W2PdB2 (Immm)

This crystal was built from W2CoB2 (Immm) by replacing Co by Pd.

How was it computed?
We optimised the atoms and lattice with plane-wave PBEsol, keeping the symmetry. For comparison we relaxed it with the machine-learned potential PET-OMat-S.

Computing times, on virtual CPUs of a shared Intel Xeon (Granite Rapids) server
Method | k-points | One run
PBEsol | 14×14×14 | 2.5 min on 1 CPU
r2SCAN | 14×14×14 | 3 min on 1 CPU
PET-OMat-S | n/a | under 1 s on 1 CPU
One run is the wall time to compute the 5-atom cell from scratch, at fixed geometry with those k-points, plus any analysis of its bands, orbitals and charges, which differs between methods.

The plasma energy is the unscreened one, from the bands' slopes on the Fermi surface, which was sampled on a fine grid of its own, and not on the k-mesh. It is not the plasmon's energy, which is shifted by transitions between bands. Among metals that have been measured, Drude fits to optical data mostly come within 10% of such values for simple and noble metals. They are up to about 40% lower for transition metals and their compounds, and lower still for strongly correlated ones. The mean over directions is a root mean square. Spin-orbit coupling can matter with W: in tests on metals with 5d elements, it lowered the plasma energy by 5% typically and 17% at most. The resistivity is only the part that phonons cause in a perfect, ordered crystal, by the Boltzmann equation with harmonic phonons and no thermal expansion. In tests, half of 39 compounds measured 1.2 to 2 times PBEsol's, in part from their defects. A third measured more, carbides often several times as much, and a few somewhat less. Spin-orbit coupling is left out, and can matter with W: in tests with Ta, W, Re, Ir and Pt, leaving it out put the resistivity 4 to 36% low. The mean over directions is the inverse of the mean conductivity, and is near a polycrystal's value.

Where are the atoms?
The crystal is orthorhombic (Immm). Its primitive cell in extended XYZ format, in Å:
5
Lattice="-1.6089 2.3759 3.6573 1.6089 -2.3759 3.6573 1.6089 2.3759 -3.6573" pbc="T T T"
B 0 0.879 3.657
B 1.609 1.497 0
Pd 0 0 0
W 0 2.376 1.414
W 1.609 0 2.243

What does the calculation predict?
Formation energy (eV/atom): PBEsol gives −0.259, PET-OMat-S gives −0.175
Volume per atom (Å³): PBEsol gives 11.18, PET-OMat-S gives 11.51
Resistivity from phonons at 300 K (mean over directions), in μΩ cm: PBEsol gives 30.4
Drude plasma energy (mean over directions), in eV: PBEsol gives 3.65

It has no band gap in PBEsol, and the states at the Fermi level are mainly W d.

What is known of its stability?
At 0 K, PBEsol finds no imaginary vibration in a supercell of 135 atoms.